Tetragonal Ba3ZrNb2O9 from first principles

Ba3ZrNb2O9 was modelled from Ba3ZrTi2O9 (P4mm; itself made from BaTiO3 by substitution) by replacing Ti by Nb.

Structure relaxed by PBEsol in the program VASP. Relaxed separately: the machine-learned potential MACE-MPA-0.

Computing times, on virtual CPUs of a shared server
Method | k-points | One run
PBEsol (VASP) | 9×9×3 | 3.9 min on 2 CPUs
MACE-MPA-0 | n/a | under 1 s on 1 CPU
One run is the wall time to compute the 15-atom cell from scratch, at fixed geometry with those k-points, plus any analysis of its bands, orbitals and charges, which differs between methods.

The density of states is a broadened average over interpolated bands, and can be 20% or more from the value at the Fermi level itself.

The crystal is tetragonal (P4/mmm). Its primitive cell in extended XYZ format, in Å:
15
Lattice="-4.1166 0 0 0 -4.1166 0 0 0 12.3665" pbc="T T T"
O 0 -2.058 0.329
O -2.058 0 0.329
O 0 0 2.358
O 0 -2.058 4.387
O -2.058 0 4.387
O 0 0 6.421
O 0 -2.058 8.541
O -2.058 0 8.541
O 0 0 10.661
Nb 0 0 0.335
Nb 0 0 4.381
Zr 0 0 8.541
Ba -2.058 -2.058 2.358
Ba -2.058 -2.058 6.444
Ba -2.058 -2.058 10.638

Method | Formation energy (eV/atom) | Volume per atom (Å³) | Bulk modulus (GPa) | Density of states within 0.4 eV of E_F (states/eV per atom)
PBEsol | −3.109 | 13.97 | n/a | 0.18
MACE-MPA-0 | −3.058 | 14.69 | 154 | n/a

It has no band gap in PBEsol, and the states at the Fermi level are mainly Nb d.

At 0 K, MACE-MPA-0 finds it unstable, with imaginary vibration in a supercell of 60 atoms (down to 49i cm⁻¹).